Relaxed structures: Cu2O

In Cu2O, one Cu atom in 32 was replaced by P, Mo or In. All runs used one cell of 48 atoms, in which the atoms and the lattice relaxed.

P substituting for Cu in Cu2O (Pn-3m), 1 in 32, spin-polarized, relaxed in r2SCAN:
{"group": "R-3m", "cell": {"a": 11.734, "c": 15.44}, "sites": [["Cu", "3b", 0, 0, 0.5], ["Cu", "9d", 0, 0.5, 0.5], ["Cu", "9e", 0, 0.5, 0], ["Cu", "18f", 0, 0.2377, 0], ["Cu", "18g", 0, 0.248, 0.5], ["Cu", "18h", 0.0831, 0.1662, 0.6683], ["Cu", "18h", 0.0831, 0.1663, 0.1751], ["O", "6c", 0, 0, 0.1282], ["O", "6c", 0, 0, 0.38], ["O", "18h", 0, 0.5, 0.6192], ["O", "18h", 0.0033, 0.5016, 0.1189], ["P", "3a", 0, 0, 0]]}

P substituting for Cu in Cu2O (Pn-3m), 1 in 32, spin-polarized, relaxed in PBEsol:
{"group": "R-3m", "cell": {"a": 11.475, "c": 15.77}, "sites": [["Cu", "3b", 0, 0, 0.5], ["Cu", "9d", 0, 0.5, 0.5], ["Cu", "9e", 0, 0.5, 0], ["Cu", "18f", 0, 0.2354, 0], ["Cu", "18g", 0, 0.2479, 0.5], ["Cu", "18h", 0.0827, 0.1654, 0.6693], ["Cu", "18h", 0.0828, 0.1657, 0.1748], ["O", "6c", 0, 0, 0.1238], ["O", "6c", 0, 0, 0.3828], ["O", "18h", 0.0003, 0.5001, 0.384], ["O", "18h", 0.0034, 0.5017, 0.1159], ["P", "3a", 0, 0, 0]]}

P substituting for Cu in Cu2O (Pn-3m), 1 in 32, spin-polarized, relaxed in r2SCAN+rVV10:
{"group": "R-3m", "cell": {"a": 11.562, "c": 15.665}, "sites": [["Cu", "3b", 0, 0, 0.5], ["Cu", "9d", 0, 0.5, 0.5], ["Cu", "9e", 0, 0.5, 0], ["Cu", "18f", 0, 0.2383, 0], ["Cu", "18g", 0, 0.2483, 0.5], ["Cu", "18h", 0.0829, 0.1659, 0.6684], ["Cu", "18h", 0.0831, 0.1662, 0.1747], ["O", "6c", 0, 0, 0.1256], ["O", "6c", 0, 0, 0.382], ["O", "18h", 0.0003, 0.5002, 0.3829], ["O", "18h", 0.0034, 0.5017, 0.1168], ["P", "3a", 0, 0, 0]]}

Mo substituting for Cu in Cu2O (Pn-3m), 1 in 32, spin-polarized, relaxed in r2SCAN:
{"group": "R-3m", "cell": {"a": 12.07, "c": 14.755}, "sites": [["Cu", "3b", 0, 0, 0.5], ["Cu", "9d", 0, 0.5, 0.5], ["Cu", "9e", 0, 0.5, 0], ["Cu", "18f", 0, 0.2452, 0], ["Cu", "18g", 0, 0.2468, 0.5], ["Cu", "18h", 0.0833, 0.1666, 0.6665], ["Cu", "18h", 0.0845, 0.169, 0.1737], ["Mo", "3a", 0, 0, 0], ["O", "6c", 0, 0, 0.1418], ["O", "6c", 0, 0, 0.3752], ["O", "18h", 0.0006, 0.5003, 0.3752], ["O", "18h", 0.004, 0.502, 0.1243]]}

Mo substituting for Cu in Cu2O (Pn-3m), 1 in 32, spin-polarized, relaxed in PBEsol:
{"group": "R-3m", "cell": {"a": 12.07, "c": 14.485}, "sites": [["Cu", "3b", 0, 0, 0.5], ["Cu", "9d", 0, 0.5, 0.5], ["Cu", "9e", 0, 0.5, 0], ["Cu", "18f", 0, 0.2422, 0], ["Cu", "18g", 0, 0.2459, 0.5], ["Cu", "18h", 0.0833, 0.1666, 0.6667], ["Cu", "18h", 0.0848, 0.1697, 0.1707], ["Mo", "3a", 0, 0, 0], ["O", "6c", 0, 0, 0.1423], ["O", "6c", 0, 0, 0.3735], ["O", "18h", 0.0005, 0.5003, 0.3738], ["O", "18h", 0.0036, 0.5018, 0.1259]]}

Mo substituting for Cu in Cu2O (Pn-3m), 1 in 32, spin-polarized, relaxed in r2SCAN+rVV10:
{"group": "R-3m", "cell": {"a": 12.05, "c": 14.629}, "sites": [["Cu", "3b", 0, 0, 0.5], ["Cu", "9d", 0, 0.5, 0.5], ["Cu", "9e", 0, 0.5, 0], ["Cu", "18f", 0, 0.2452, 0], ["Cu", "18g", 0, 0.2468, 0.5], ["Cu", "18h", 0.0833, 0.1667, 0.6663], ["Cu", "18h", 0.0846, 0.1692, 0.1733], ["Mo", "3a", 0, 0, 0], ["O", "6c", 0, 0, 0.1427], ["O", "6c", 0, 0, 0.3747], ["O", "18h", 0.0006, 0.5003, 0.3746], ["O", "18h", 0.0039, 0.502, 0.1248]]}

In substituting for Cu in Cu2O (Pn-3m), 1 in 32, relaxed in r2SCAN:
{"group": "R-3m", "cell": {"a": 11.876, "c": 15.417}, "sites": [["Cu", "3b", 0, 0, 0.5], ["Cu", "9d", 0, 0.5, 0.5], ["Cu", "9e", 0, 0.5, 0], ["Cu", "18f", 0, 0.2507, 0], ["Cu", "18g", 0, 0.246, 0.5], ["Cu", "18h", 0.0837, 0.1673, 0.6655], ["Cu", "18h", 0.0841, 0.1683, 0.1869], ["In", "3a", 0, 0, 0], ["O", "6c", 0, 0, 0.1521], ["O", "6c", 0, 0, 0.38], ["O", "18h", 0.0003, 0.5002, 0.6208], ["O", "18h", 0.008, 0.504, 0.1189]]}

In substituting for Cu in Cu2O (Pn-3m), 1 in 32, relaxed in PBEsol:
{"group": "R-3m", "cell": {"a": 11.75, "c": 15.479}, "sites": [["Cu", "3b", 0, 0, 0.5], ["Cu", "9d", 0, 0.5, 0.5], ["Cu", "9e", 0, 0.5, 0], ["Cu", "18f", 0, 0.2524, 0], ["Cu", "18g", 0, 0.2459, 0.5], ["Cu", "18h", 0.0836, 0.1673, 0.6658], ["Cu", "18h", 0.084, 0.1679, 0.1875], ["In", "3a", 0, 0, 0], ["O", "6c", 0, 0, 0.1498], ["O", "6c", 0, 0, 0.381], ["O", "18h", 0.0005, 0.5002, 0.6197], ["O", "18h", 0.0083, 0.5042, 0.1178]]}

In substituting for Cu in Cu2O (Pn-3m), 1 in 32, relaxed in r2SCAN+rVV10:
{"group": "R-3m", "cell": {"a": 11.787, "c": 15.453}, "sites": [["Cu", "3b", 0, 0, 0.5], ["Cu", "9d", 0, 0.5, 0.5], ["Cu", "9e", 0, 0.5, 0], ["Cu", "18f", 0, 0.2512, 0], ["Cu", "18g", 0, 0.2462, 0.5], ["Cu", "18h", 0.0836, 0.1672, 0.6656], ["Cu", "18h", 0.0842, 0.1684, 0.1866], ["In", "3a", 0, 0, 0], ["O", "6c", 0, 0, 0.1505], ["O", "6c", 0, 0, 0.3807], ["O", "18h", 0.0002, 0.5001, 0.62], ["O", "18h", 0.0082, 0.5041, 0.1181]]}
